Relaxed structures: Hf2ZrC3

In Hf2ZrC3, every Hf atom was replaced by Ti or Nb. Each began in the structure of Hf2ZrC3, and the atoms and the lattice relaxed within its symmetry.

Hf2ZrC3 (P-3m1), relaxed in optB88-vdW (VASP):
{"group": "P-3m1", "cell": {"a": 3.302, "c": 8.087}, "sites": [["C", "1b", 0, 0, 0.5], ["C", "2d", "1/3", "2/3", 0.1698], ["Hf", "2d", "1/3", "2/3", 0.6655], ["Zr", "1a", 0, 0, 0]]}

Hf2ZrC3 (P-3m1), relaxed in rev-vdW-DF2 (CP2K):
{"group": "P-3m1", "cell": {"a": 3.293, "c": 8.066}, "sites": [["C", "1b", 0, 0, 0.5], ["C", "2d", "1/3", "2/3", 0.1708], ["Hf", "2d", "1/3", "2/3", 0.6652], ["Zr", "1a", 0, 0, 0]]}

Ti2ZrC3 (P-3m1), relaxed in optB88-vdW (VASP):
{"group": "P-3m1", "cell": {"a": 3.167, "c": 7.715}, "sites": [["C", "1b", 0, 0, 0.5], ["C", "2d", "1/3", "2/3", 0.1817], ["Ti", "2d", "1/3", "2/3", 0.6593], ["Zr", "1a", 0, 0, 0]]}

Ti2ZrC3 (P-3m1), relaxed in rev-vdW-DF2 (CP2K):
{"group": "P-3m1", "cell": {"a": 3.162, "c": 7.699}, "sites": [["C", "1b", 0, 0, 0.5], ["C", "2d", "1/3", "2/3", 0.1826], ["Ti", "2d", "1/3", "2/3", 0.659], ["Zr", "1a", 0, 0, 0]]}

Nb2ZrC3 (P-3m1), relaxed in optB88-vdW (VASP):
{"group": "P-3m1", "cell": {"a": 3.226, "c": 7.892}, "sites": [["C", "1b", 0, 0, 0.5], ["C", "2d", "1/3", "2/3", 0.1762], ["Nb", "2d", "1/3", "2/3", 0.6604], ["Zr", "1a", 0, 0, 0]]}

Nb2ZrC3 (P-3m1), relaxed in rev-vdW-DF2 (CP2K):
{"group": "P-3m1", "cell": {"a": 3.225, "c": 7.893}, "sites": [["C", "1b", 0, 0, 0.5], ["C", "2d", "1/3", "2/3", 0.1762], ["Nb", "2d", "1/3", "2/3", 0.6607], ["Zr", "1a", 0, 0, 0]]}

Nb2ZrC3 (P-3m1), held on the lattice of Hf2ZrC3, relaxed in PBEsol (our DFT code):
{"group": "P-3m1", "cell": {"a": 3.272, "c": 8.014}, "sites": [["C", "1b", 0, 0, 0.5], ["C", "2d", "1/3", "2/3", 0.1767], ["Nb", "2d", "1/3", "2/3", 0.6598], ["Zr", "1a", 0, 0, 0]]}

Nb2ZrC3 (P-3m1), held on the lattice of Hf2ZrC3, relaxed in optB88-vdW (VASP):
{"group": "P-3m1", "cell": {"a": 3.302, "c": 8.087}, "sites": [["C", "1b", 0, 0, 0.5], ["C", "2d", "1/3", "2/3", 0.1762], ["Nb", "2d", "1/3", "2/3", 0.6593], ["Zr", "1a", 0, 0, 0]]}

Nb2ZrC3 (P-3m1), held on the lattice of Hf2ZrC3, relaxed in r2SCAN (our DFT code):
{"group": "P-3m1", "cell": {"a": 3.298, "c": 8.078}, "sites": [["C", "1b", 0, 0, 0.5], ["C", "2d", "1/3", "2/3", 0.1762], ["Nb", "2d", "1/3", "2/3", 0.6589], ["Zr", "1a", 0, 0, 0]]}

Nb2ZrC3 (P-3m1), held on the lattice of Hf2ZrC3, relaxed in rev-vdW-DF2 (CP2K):
{"group": "P-3m1", "cell": {"a": 3.293, "c": 8.066}, "sites": [["C", "1b", 0, 0, 0.5], ["C", "2d", "1/3", "2/3", 0.1762], ["Nb", "2d", "1/3", "2/3", 0.6599], ["Zr", "1a", 0, 0, 0]]}
